Relaxed structures: YHfN2

In YHfN2, every Y atom was replaced by Ti, Gd or Lu. Each began in the structure of YHfN2, and the atoms and the lattice relaxed within its symmetry.

YHfN2 (R-3m), relaxed in PBEsol (VASP):
{"group": "R-3m", "cell": {"a": 3.27, "c": 16.285}, "sites": [["Hf", "3b", 0, 0, 0.5], ["N", "6c", 0, 0, 0.2418], ["Y", "3a", 0, 0, 0]]}

YHfN2 (R-3m), relaxed in mBEEF (VASP):
{"group": "R-3m", "cell": {"a": 3.283, "c": 16.334}, "sites": [["Hf", "3b", 0, 0, 0.5], ["N", "6c", 0, 0, 0.2412], ["Y", "3a", 0, 0, 0]]}

TiHfN2 (R-3m), relaxed in PBEsol (VASP):
{"group": "R-3m", "cell": {"a": 3.095, "c": 15.009}, "sites": [["Hf", "3b", 0, 0, 0.5], ["N", "6c", 0, 0, 0.2529], ["Ti", "3a", 0, 0, 0]]}

GdHfN2 (R-3m), spin-polarized, relaxed in r2SCAN (VASP):
{"group": "R-3m", "cell": {"a": 3.301, "c": 16.661}, "sites": [["Gd", "3a", 0, 0, 0], ["Hf", "3b", 0, 0, 0.5], ["N", "6c", 0, 0, 0.2393]]}

LuHfN2 (R-3m), relaxed in r2SCAN (VASP):
{"group": "R-3m", "cell": {"a": 3.254, "c": 16.059}, "sites": [["Hf", "3b", 0, 0, 0.5], ["Lu", "3a", 0, 0, 0], ["N", "6c", 0, 0, 0.2445]]}

LuHfN2 (R-3m), relaxed in mBEEF (VASP):
{"group": "R-3m", "cell": {"a": 3.254, "c": 16.041}, "sites": [["Hf", "3b", 0, 0, 0.5], ["Lu", "3a", 0, 0, 0], ["N", "6c", 0, 0, 0.244]]}

LuHfN2 (R-3m), held on the lattice of YHfN2, relaxed in PBEsol (VASP):
{"group": "R-3m", "cell": {"a": 3.27, "c": 16.285}, "sites": [["Hf", "3b", 0, 0, 0.5], ["Lu", "3a", 0, 0, 0], ["N", "6c", 0, 0, 0.2444]]}

LuHfN2 (R-3m), held on the lattice of YHfN2, relaxed in r2SCAN (VASP):
{"group": "R-3m", "cell": {"a": 3.291, "c": 16.397}, "sites": [["Hf", "3b", 0, 0, 0.5], ["Lu", "3a", 0, 0, 0], ["N", "6c", 0, 0, 0.2441]]}
